Relaxed structures: TiWN

In TiWN, every Ti atom was replaced by Zr or Ta. Each began in the structure of TiWN, and the atoms and the lattice relaxed within its symmetry.

TiWN (P3m1), relaxed in LDA (VASP):
{"group": "P3m1", "cell": {"a": 2.966, "c": 4.623}, "sites": [["N", "1a", 0, 0, 0.507], ["Ti", "1b", "1/3", "2/3", 0.7487], ["W", "1c", "2/3", "1/3", 0.2443]]}

TiWN (P3m1), relaxed in WC (SIESTA):
{"group": "P3m1", "cell": {"a": 2.987, "c": 4.675}, "sites": [["N", "1a", 0, 0, 0.5071], ["Ti", "1b", "1/3", "2/3", 0.7499], ["W", "1c", "2/3", "1/3", 0.243]]}

ZrWN (P3m1), relaxed in LDA (VASP):
{"group": "P3m1", "cell": {"a": 3.119, "c": 4.814}, "sites": [["N", "1a", 0, 0, 0.4867], ["W", "1c", "2/3", "1/3", 0.2588], ["Zr", "1b", "1/3", "2/3", 0.7545]]}

TaWN (P3m1), relaxed in LDA (VASP):
{"group": "P3m1", "cell": {"a": 3.029, "c": 4.711}, "sites": [["N", "1a", 0, 0, 0.4953], ["Ta", "1b", "1/3", "2/3", 0.7595], ["W", "1c", "2/3", "1/3", 0.2453]]}

TaWN (P3m1), relaxed in WC (SIESTA):
{"group": "P3m1", "cell": {"a": 3.048, "c": 4.753}, "sites": [["N", "1a", 0, 0, 0.496], ["Ta", "1b", "1/3", "2/3", 0.7605], ["W", "1c", "2/3", "1/3", 0.2435]]}

ZrWN (P3m1), held on the lattice of TiWN, relaxed in PBEsol (our DFT code):
{"group": "P3m1", "cell": {"a": 2.979, "c": 4.654}, "sites": [["N", "1a", 0, 0, 0.4877], ["W", "1c", "2/3", "1/3", 0.2508], ["Zr", "1b", "1/3", "2/3", 0.7615]]}

ZrWN (P3m1), held on the lattice of TiWN, relaxed in LDA (VASP):
{"group": "P3m1", "cell": {"a": 2.966, "c": 4.623}, "sites": [["N", "1a", 0, 0, 0.4887], ["W", "1c", "2/3", "1/3", 0.2497], ["Zr", "1b", "1/3", "2/3", 0.7616]]}

ZrWN (P3m1), held on the lattice of TiWN, relaxed in r2SCAN (our DFT code):
{"group": "P3m1", "cell": {"a": 2.984, "c": 4.701}, "sites": [["N", "1a", 0, 0, 0.488], ["W", "1c", "2/3", "1/3", 0.2486], ["Zr", "1b", "1/3", "2/3", 0.7634]]}

ZrWN (P3m1), held on the lattice of TiWN, relaxed in WC (SIESTA):
{"group": "P3m1", "cell": {"a": 2.987, "c": 4.675}, "sites": [["N", "1a", 0, 0, 0.4884], ["W", "1c", "2/3", "1/3", 0.2492], ["Zr", "1b", "1/3", "2/3", 0.7624]]}
